Relaxed structures: Y3AlO6

A uniaxial stress strained Y3AlO6 along [11-20]. Positive strain is tensile. The atoms and the rest of the lattice relaxed, so that the only stress is the imposed one.

Y3AlO6 (R3), -1.2% uniaxial strain along [11-20], relaxed in PBEsol (Quantum ESPRESSO):
10
Lattice="-2.718 -1.6054 4.7402 2.7378 -1.6056 4.7516 0.0097 3.2019 4.7429" pbc="T T T"
Al 0.004 0.003 2.15
Y 0.003 -0.013 5.244
O -1.063 -1.855 5.935
O 2.126 -0.027 5.938
O -1.014 1.87 5.931
O 1.243 -1.494 8.176
O -1.868 -0.349 8.167
O 0.662 1.83 8.185
Y 0.021 0 9.148
Y 0.034 -0.011 12.299

Y3AlO6 (R3), -2.4% uniaxial strain along [11-20], relaxed in PBEsol (Quantum ESPRESSO):
10
Lattice="-2.6748 -1.6186 4.7555 2.7147 -1.6196 4.7776 0.0191 3.2149 4.7588" pbc="T T T"
Al 0.007 0.007 2.161
Y 0.005 -0.028 5.264
O -1.034 -1.874 5.964
O 2.115 -0.032 5.966
O -0.98 1.875 5.952
O 1.236 -1.51 8.208
O -1.83 -0.359 8.191
O 0.666 1.834 8.227
Y 0.042 -0.002 9.186
Y 0.068 -0.027 12.34

Y3AlO6 (R3), -3.6% uniaxial strain along [11-20], relaxed in PBEsol (Quantum ESPRESSO):
10
Lattice="-2.6323 -1.6332 4.7712 2.6909 -1.6348 4.8032 0.0278 3.2282 4.7739" pbc="T T T"
Al 0.009 0.01 2.172
Y 0.005 -0.044 5.284
O -1.004 -1.895 5.993
O 2.106 -0.038 5.993
O -0.946 1.879 5.972
O 1.227 -1.528 8.24
O -1.794 -0.37 8.216
O 0.666 1.837 8.266
Y 0.062 -0.006 9.225
Y 0.1 -0.045 12.381

Y3AlO6 (R3), -3.6% uniaxial strain along [11-20], other dimensions held, relaxed in PBEsol (Quantum ESPRESSO):
10
Lattice="-2.6616 -1.5941 4.7273 2.6616 -1.5941 4.7273 0 3.1882 4.7273" pbc="T T T"
Al -0.001 0.009 2.145
Y -0.016 -0.02 5.242
O -1.053 -1.852 5.912
O 2.081 -0.026 5.903
O -0.989 1.871 5.913
O 1.183 -1.466 8.124
O -1.841 -0.351 8.132
O 0.615 1.829 8.158
Y 0.006 0.013 9.122
Y 0.016 -0.006 12.258
